Relaxed structures: CdSnO2

In CdSnO2 at 8 GPa, every Sn atom was replaced by Zn or Pb. Each began in the structure of CdSnO2, and the atoms and the lattice relaxed at 8 GPa within its symmetry.

CdSnO2 (Pmm2), at 8 GPa, relaxed in HSE06+D3 (VASP):
{"group": "Pmm2", "cell": {"a": 3.706, "b": 11.047, "c": 4.4}, "sites": [["Cd", "1c", 0.5, 0, 0.7089], ["Cd", "2g", 0, 0.1736, 0.2339], ["O", "1a", 0, 0, 0.4545], ["O", "1d", 0.5, 0.5, 0.9408], ["O", "2g", 0, 0.3405, 0.9396], ["O", "2h", 0.5, 0.1643, 0.9632], ["Sn", "1b", 0, 0.5, 0.2032], ["Sn", "2h", 0.5, 0.3254, 0.7097]]}

CdSnO2 (Pmm2), at 8 GPa, relaxed in r2SCAN+rVV10 (our DFT code):
{"group": "Pmm2", "cell": {"a": 3.702, "b": 11.142, "c": 4.307}, "sites": [["Cd", "1c", 0.5, 0, 0.7103], ["Cd", "2g", 0, 0.1732, 0.2352], ["O", "1a", 0, 0, 0.4494], ["O", "1d", 0.5, 0.5, 0.9422], ["O", "2g", 0, 0.3398, 0.9444], ["O", "2h", 0.5, 0.1645, 0.9596], ["Sn", "1b", 0, 0.5, 0.2093], ["Sn", "2h", 0.5, 0.3261, 0.7051]]}

CdZnO2 (Pmmm), at 8 GPa, relaxed in HSE06+D3 (VASP):
{"group": "Pmmm", "cell": {"a": 3.081, "b": 4.47, "c": 9.479}, "sites": [["Cd", "1f", 0.5, 0.5, 0], ["Cd", "2q", 0, 0, 0.1799], ["O", "1b", 0.5, 0, 0], ["O", "1g", 0, 0.5, 0.5], ["O", "2r", 0, 0.5, 0.1894], ["O", "2s", 0.5, 0, 0.3543], ["Zn", "1c", 0, 0, 0.5], ["Zn", "2t", 0.5, 0.5, 0.3476]]}

CdZnO2 (Pmmm), at 8 GPa, relaxed in rVV10 (our DFT code):
{"group": "Pmmm", "cell": {"a": 3.128, "b": 4.549, "c": 9.63}, "sites": [["Cd", "1f", 0.5, 0.5, 0], ["Cd", "2q", 0, 0, 0.1797], ["O", "1b", 0.5, 0, 0], ["O", "1g", 0, 0.5, 0.5], ["O", "2r", 0, 0.5, 0.1902], ["O", "2s", 0.5, 0, 0.3546], ["Zn", "1c", 0, 0, 0.5], ["Zn", "2t", 0.5, 0.5, 0.3473]]}

CdZnO2 (Pmmm), at 8 GPa, relaxed in r2SCAN+D3(BJ) (our DFT code):
{"group": "Pmmm", "cell": {"a": 3.069, "b": 4.459, "c": 9.462}, "sites": [["Cd", "1f", 0.5, 0.5, 0], ["Cd", "2q", 0, 0, 0.1801], ["O", "1b", 0.5, 0, 0], ["O", "1g", 0, 0.5, 0.5], ["O", "2r", 0, 0.5, 0.1904], ["O", "2s", 0.5, 0, 0.3549], ["Zn", "1c", 0, 0, 0.5], ["Zn", "2t", 0.5, 0.5, 0.3478]]}

CdPbO2 (Pmm2), at 8 GPa, relaxed in HSE06+D3 (VASP):
{"group": "Pmm2", "cell": {"a": 4.555, "b": 10.858, "c": 3.521}, "sites": [["Cd", "1c", 0.5, 0, 0.5953], ["Cd", "2g", 0, 0.1423, 0.1365], ["O", "1a", 0, 0, 0.6039], ["O", "1d", 0.5, 0.5, 0.0074], ["O", "2g", 0, 0.3219, 0.8856], ["O", "2h", 0.5, 0.1413, 0.0779], ["Pb", "1b", 0, 0.5, 0.2398], ["Pb", "2h", 0.5, 0.318, 0.6768]]}

CdPbO2 (Pmm2), at 8 GPa, relaxed in rVV10 (our DFT code):
{"group": "Pmm2", "cell": {"a": 4.791, "b": 10.784, "c": 3.489}, "sites": [["Cd", "1c", 0.5, 0, 0.6231], ["Cd", "2g", 0, 0.1476, 0.1665], ["O", "1a", 0, 0, 0.6264], ["O", "1d", 0.5, 0.5, 0.0445], ["O", "2g", 0, 0.3153, 0.8159], ["O", "2h", 0.5, 0.144, 0.1092], ["Pb", "1b", 0, 0.5, 0.2141], ["Pb", "2h", 0.5, 0.3174, 0.6544]]}

CdPbO2 (Pmm2), at 8 GPa, relaxed in r2SCAN+D3(BJ) (our DFT code):
{"group": "Pmm2", "cell": {"a": 4.536, "b": 10.903, "c": 3.501}, "sites": [["Cd", "1c", 0.5, 0, 0.5959], ["Cd", "2g", 0, 0.1419, 0.1419], ["O", "1a", 0, 0, 0.61], ["O", "1d", 0.5, 0.5, 0.0003], ["O", "2g", 0, 0.3201, 0.8882], ["O", "2h", 0.5, 0.1404, 0.0782], ["Pb", "1b", 0, 0.5, 0.2413], ["Pb", "2h", 0.5, 0.3167, 0.6679]]}

CdPbO2 (Pmm2), at 8 GPa, relaxed in r2SCAN+rVV10 (our DFT code):
{"group": "Pmm2", "cell": {"a": 4.538, "b": 10.901, "c": 3.494}, "sites": [["Cd", "1c", 0.5, 0, 0.5964], ["Cd", "2g", 0, 0.1421, 0.1438], ["O", "1a", 0, 0, 0.612], ["O", "1d", 0.5, 0.5, 0], ["O", "2g", 0, 0.32, 0.8865], ["O", "2h", 0.5, 0.1405, 0.0787], ["Pb", "1b", 0, 0.5, 0.2411], ["Pb", "2h", 0.5, 0.3166, 0.6662]]}
